Relaxed structures: Na2ZnSe2

In Na2ZnSe2, every Zn atom was replaced by Mg, Ca or Cd. Each began in the structure of Na2ZnSe2, and the atoms and the lattice relaxed within its symmetry.

Na2ZnSe2 (Ibam), relaxed in PBEsol (VASP):
{"group": "Ibam", "cell": {"a": 6.575, "b": 11.664, "c": 6.077}, "sites": [["Na", "8j", 0.1605, 0.3616, 0.5], ["Se", "8j", 0.2143, 0.1154, 0.5], ["Zn", "4a", 0, 0, 0.25]]}

Na2ZnSe2 (Ibam), relaxed in LDA (CP2K):
{"group": "Ibam", "cell": {"a": 6.336, "b": 11.525, "c": 6.045}, "sites": [["Na", "8j", 0.1703, 0.3631, 0.5], ["Se", "8j", 0.2156, 0.118, 0.5], ["Zn", "4a", 0, 0, 0.25]]}

Na2MgSe2 (Ibam), relaxed in LDA (CP2K):
{"group": "Ibam", "cell": {"a": 7.006, "b": 11.01, "c": 6.349}, "sites": [["Mg", "4a", 0, 0, 0.25], ["Na", "8j", 0.1308, 0.3596, 0.5], ["Se", "8j", 0.2261, 0.1129, 0.5]]}

Na2CaSe2 (Ibam), unstable to distortion according to a learned potential, relaxed in LDA (CP2K):
{"group": "Ibam", "cell": {"a": 7.495, "b": 10.5, "c": 7.243}, "sites": [["Ca", "4a", 0, 0, 0.25], ["Na", "8j", 0.1098, 0.3567, 0], ["Se", "8j", 0.2386, 0.1091, 0]]}

Na2CdSe2 (Ibam), unstable to distortion according to a learned potential, relaxed in LDA (CP2K):
{"group": "Ibam", "cell": {"a": 6.906, "b": 11.271, "c": 6.243}, "sites": [["Cd", "4a", 0, 0, 0.25], ["Na", "8j", 0.1519, 0.3677, 0.5], ["Se", "8j", 0.2355, 0.1236, 0.5]]}

Na2CdSe2 (Ibam), held on the lattice of Na2ZnSe2, relaxed in PBEsol (VASP):
{"group": "Ibam", "cell": {"a": 6.575, "b": 11.665, "c": 6.077}, "sites": [["Cd", "4a", 0, 0, 0.25], ["Na", "8j", 0.159, 0.3637, 0.5], ["Se", "8j", 0.2366, 0.1265, 0.5]]}

Na2CdSe2 (Ibam), held on the lattice of Na2ZnSe2, relaxed in LDA (CP2K):
{"group": "Ibam", "cell": {"a": 6.337, "b": 11.524, "c": 6.044}, "sites": [["Cd", "4a", 0, 0, 0.25], ["Na", "8j", 0.1679, 0.3666, 0.5], ["Se", "8j", 0.2384, 0.1302, 0.5]]}
